Relaxed structures: Fe7Co5PdNi

The amount of Ru in Fe7Co5PdNi was varied, by putting it in place of one Co atom (site 3 of 5) in cells of 28 and 14 atoms. In each cell the atoms and the lattice relaxed.

Fe7Co5PdNi (P4mm), spin-polarized, relaxed in r2SCAN:
{"group": "P4mm", "cell": {"a": 2.831, "c": 20.582}, "sites": [["Co", "1b", 0.5, 0.5, 0.083], ["Co", "1b", 0.5, 0.5, 0.2218], ["Co", "1b", 0.5, 0.5, 0.3604], ["Co", "1b", 0.5, 0.5, 0.6348], ["Co", "1b", 0.5, 0.5, 0.7739], ["Fe", "1a", 0, 0, 0.0141], ["Fe", "1a", 0, 0, 0.1528], ["Fe", "1a", 0, 0, 0.2906], ["Fe", "1a", 0, 0, 0.4281], ["Fe", "1a", 0, 0, 0.567], ["Fe", "1a", 0, 0, 0.7045], ["Fe", "1a", 0, 0, 0.843], ["Ni", "1b", 0.5, 0.5, 0.4976], ["Pd", "1b", 0.5, 0.5, 0.9285]]}

Ru substituting for Co (site 3 of 5) in Fe7Co5PdNi (P4mm), 10% Ru, spin-polarized, relaxed in PBEsol:
28
Lattice="-2.7869 2.7869 0 -2.7869 -2.7869 0 2.7869 0 20.7128" pbc="T T T"
Fe -2.787 0 0.273
Fe 0 0 0.273
Co -1.393 -1.393 1.717
Co -1.393 1.393 1.718
Fe -2.787 0 3.113
Fe 0 0 3.113
Co -1.393 -1.393 4.53
Co -1.393 1.393 4.528
Fe -2.787 0 5.939
Fe 0 0 5.939
Ru -1.393 -1.393 7.447
Co -1.393 1.393 7.434
Fe -2.787 0 8.937
Fe 0 0 8.937
Ni -1.393 -1.393 10.364
Ni -1.393 1.393 10.387
Fe -2.787 0 11.805
Fe 0 0 11.805
Co -1.393 -1.393 13.199
Co -1.393 1.393 13.202
Fe -2.787 0 14.615
Fe 0 0 14.615
Co -1.393 -1.393 16.013
Co -1.393 1.393 16.015
Fe -2.787 0 17.454
Fe 0 0 17.454
Pd -1.393 -1.393 19.218
Pd -1.393 1.393 19.221

Ru substituting for Co (site 3 of 5) in Fe7Co5PdNi (P4mm), 10% Ru, spin-polarized, relaxed in r2SCAN:
28
Lattice="-2.855 2.855 0 -2.855 -2.855 0 2.855 0 20.5223" pbc="T T T"
Fe -2.855 0 0.253
Fe 0 0 0.253
Co -1.428 -1.428 1.642
Co -1.428 1.428 1.647
Fe -2.855 0 3.072
Fe 0 0 3.072
Co -1.428 -1.428 4.476
Co -1.428 1.428 4.483
Fe -2.855 0 5.886
Fe 0 0 5.886
Ru -1.428 -1.428 7.395
Co -1.428 1.428 7.401
Fe -2.855 0 8.866
Fe 0 0 8.866
Ni -1.428 -1.428 10.279
Ni -1.428 1.428 10.276
Fe -2.855 0 11.691
Fe 0 0 11.691
Co -1.428 -1.428 13.073
Co -1.428 1.428 13.069
Fe -2.855 0 14.492
Fe 0 0 14.492
Co -1.428 -1.428 15.914
Co -1.428 1.428 15.912
Fe -2.855 0 17.307
Fe 0 0 17.307
Pd -1.428 -1.428 19.044
Pd -1.428 1.428 19.04

Ru substituting for Co (site 3 of 5) in Fe7Co5PdNi (P4mm), 20% Ru, spin-polarized, relaxed in PBEsol:
14
Lattice="2.6778 0 0 0 2.6778 0 0 0 22.3527" pbc="T T T"
Fe 0 0 0.24
Co 1.339 1.339 1.789
Fe 0 0 3.246
Co 1.339 1.339 4.709
Fe 0 0 6.241
Ru 1.339 1.339 7.953
Fe 0 0 9.692
Ni 1.339 1.339 11.304
Fe 0 0 12.882
Co 1.339 1.339 14.407
Fe 0 0 15.875
Co 1.339 1.339 17.333
Fe 0 0 18.883
Pd 1.339 1.339 20.738
